Relaxed structures: CV2

In CV2, a fraction x of the V atoms was replaced by Mo. Every composition used one cell of 12 atoms with 8 of these sites, and the atoms and the lattice relaxed.

CV2 (P-3m1), relaxed in vdW-DF-cx (SIESTA):
{"group": "P-3m1", "cell": {"a": 2.87, "c": 4.492}, "sites": [["C", "1a", 0, 0, 0], ["V", "2d", "1/3", "2/3", 0.2556]]}

C2V3Mo (P-3m1), relaxed in PBEsol (our DFT code):
{"group": "P-3m1", "cell": {"a": 5.821, "c": 4.506}, "sites": [["C", "1a", 0, 0, 0], ["C", "3e", 0, 0.5, 0], ["Mo", "2d", "1/3", "2/3", 0.263], ["V", "6i", 0.1662, 0.3323, 0.752]]}

C2V3Mo (P-3m1), relaxed in OFR2 (VASP):
{"group": "P-3m1", "cell": {"a": 5.843, "c": 4.518}, "sites": [["C", "1a", 0, 0, 0], ["C", "3e", 0, 0.5, 0], ["Mo", "2d", "1/3", "2/3", 0.2662], ["V", "6i", 0.1662, 0.3323, 0.7491]]}

CVMo (P2/m), relaxed in r2SCAN (our DFT code):
{"group": "P2/m", "cell": {"a": 4.56, "b": 2.983, "c": 5.137, "beta": 90.5}, "sites": [["C", "1a", 0, 0, 0], ["C", "1f", 0, 0.5, 0.5], ["Mo", "2n", 0.2579, 0.5, 0.1711], ["V", "2m", 0.2451, 0, 0.6676]]}

CVMo (P2/m), relaxed in PBEsol (our DFT code):
{"group": "P2/m", "cell": {"a": 4.536, "b": 2.965, "c": 5.108, "beta": 90.54}, "sites": [["C", "1a", 0, 0, 0], ["C", "1f", 0, 0.5, 0.5], ["Mo", "2n", 0.2576, 0.5, 0.1709], ["V", "2m", 0.2441, 0, 0.6678]]}

CVMo (P2/m), relaxed in OFR2 (VASP):
{"group": "P2/m", "cell": {"a": 4.548, "b": 2.977, "c": 5.129, "beta": 90.51}, "sites": [["C", "1a", 0, 0, 0], ["C", "1f", 0, 0.5, 0.5], ["Mo", "2n", 0.26, 0.5, 0.1709], ["V", "2m", 0.2468, 0, 0.6676]]}

CVMo (P2/m), relaxed in r2SCAN+SOC (our DFT code):
{"group": "P2/m", "cell": {"a": 4.559, "b": 2.983, "c": 5.138, "beta": 90.51}, "sites": [["C", "1a", 0, 0, 0], ["C", "1f", 0, 0.5, 0.5], ["Mo", "2n", 0.2579, 0.5, 0.1711], ["V", "2m", 0.2451, 0, 0.6676]]}

CVMo (P2/m), relaxed in HSE06 (our DFT code):
{"group": "P2/m", "cell": {"a": 4.517, "b": 2.965, "c": 5.107, "beta": 90.53}, "sites": [["C", "1a", 0, 0, 0], ["C", "1f", 0, 0.5, 0.5], ["Mo", "2n", 0.2577, 0.5, 0.1711], ["V", "2m", 0.2441, 0, 0.6673]]}

CVMo (P2/m), relaxed in HSEsol (our DFT code):
{"group": "P2/m", "cell": {"a": 4.493, "b": 2.948, "c": 5.077, "beta": 90.59}, "sites": [["C", "1a", 0, 0, 0], ["C", "1f", 0, 0.5, 0.5], ["Mo", "2n", 0.2585, 0.5, 0.1713], ["V", "2m", 0.2439, 0, 0.6675]]}

CVMo (P2/m), relaxed in vdW-DF-cx (SIESTA):
{"group": "P2/m", "cell": {"a": 4.549, "b": 2.975, "c": 5.123, "beta": 90.54}, "sites": [["C", "1a", 0, 0, 0], ["C", "1f", 0, 0.5, 0.5], ["Mo", "2n", 0.2601, 0.5, 0.1707], ["V", "2m", 0.2462, 0, 0.6677]]}

C4VMo7 (P3m1), relaxed in PBEsol (our DFT code):
{"group": "P3m1", "cell": {"a": 6.031, "c": 4.593}, "sites": [["C", "1c", "2/3", "1/3", 0.0019], ["C", "3d", 0.1705, 0.341, 0.9953], ["Mo", "1a", 0, 0, 0.2479], ["Mo", "3d", 0.0006, 0.5003, 0.2538], ["Mo", "3d", 0.3323, 0.1661, 0.7488], ["V", "1b", "1/3", "2/3", 0.7563]]}

C4VMo7 (P3m1), relaxed in OFR2 (VASP):
{"group": "P3m1", "cell": {"a": 6.059, "c": 4.604}, "sites": [["C", "1c", "2/3", "1/3", 0.0019], ["C", "3d", 0.1709, 0.3418, 0.995], ["Mo", "1a", 0, 0, 0.2494], ["Mo", "3d", 0.0006, 0.5003, 0.2557], ["Mo", "3d", 0.3321, 0.166, 0.7476], ["V", "1b", "1/3", "2/3", 0.7539]]}

CMo2 (P-3m1), relaxed in vdW-DF-cx (SIESTA):
{"group": "P-3m1", "cell": {"a": 3.042, "c": 4.631}, "sites": [["C", "1a", 0, 0, 0], ["Mo", "2d", "1/3", "2/3", 0.2525]]}
